Crystal record: TiWRuPt (P4mm)

This crystal was built from TiWRuCu (P4mm; itself made from TiCu by substitution) by replacing Cu by Pt.

Method
The geometry is from PBE (VASP, 500 eV cutoff) under symmetry constraints. Values from the machine-learned potential PET-OMat-S follow a separate relaxation.

Computing times, on virtual CPUs of a shared server
Method | k-points | One run
PBE (VASP) | 12×12×6 | 62 s on 1 CPU
r2SCAN (VASP) | 12×12×6 | 3.4 min on 1 CPU
PET-OMat-S | n/a | under 1 s on 1 CPU
One run is the wall time to compute the 4-atom cell from scratch, at fixed geometry with those k-points, plus any analysis of its bands, orbitals and charges, which differs between methods.

The plasma energy is the unscreened one, from the bands' slopes on the Fermi surface, which was sampled on a fine grid of its own, and not on the k-mesh. It is not the plasmon's energy, which is shifted by transitions between bands. Among metals that have been measured, Drude fits to optical data mostly come within 10% of such values for simple and noble metals. They are up to about 40% lower for transition metals and their compounds, and lower still for strongly correlated ones. The mean over directions is a root mean square, and can be far from the value in any one direction: here the values in the basal plane and along c differ by a factor of up to 1.5. Spin-orbit coupling can matter with Pt and W: in tests on metals with 5d elements, it lowered the plasma energy by 5% typically and 17% at most. The product ρλ of resistivity and mean free path follows from the Fermi surface alone, which was sampled on a fine grid of its own, and not on the k-mesh. It assumes one mean free path λ for all electrons, and gives neither ρ nor λ by itself. The smaller it is, the less resistivity a thin film's or wire's surfaces add. As a guide to real films it is rough: among metals that have been measured, fits to resistivity against thickness match it for some, and are larger for most, at times tenfold. The mean over directions is a harmonic one, and can be far from the value in any one direction: here the values in the basal plane and along c differ by a factor of up to 2.3. Spin-orbit coupling can matter with Pt and W: in tests on W and Pt, it raised ρλ by 10 to 25%.

Properties
Formation energy (eV/atom): PBE gives −0.300, PET-OMat-S gives −0.315
Volume per atom (Å³): PBE gives 15.62, PET-OMat-S gives 15.61
Drude plasma energy (mean over directions), in eV: PBE gives 4.14
Resistivity times mean free path, ρλ (mean over directions), in 10⁻¹⁶ Ω m²: PBE gives 11.2

It has no band gap in PBE.

Stability
At 0 K, PBE finds no imaginary vibration at the zone centre.

Structure
The crystal is tetragonal (P4mm). Its primitive cell in extended XYZ format, in Å:
4
Lattice="3.2349 0 0 0 3.2349 0 0 0 5.9693" pbc="T T T"
Ti 1.617 1.617 3.83
Pt 0 0 5.082
Ru 1.617 1.617 0.902
W 0 0 2.125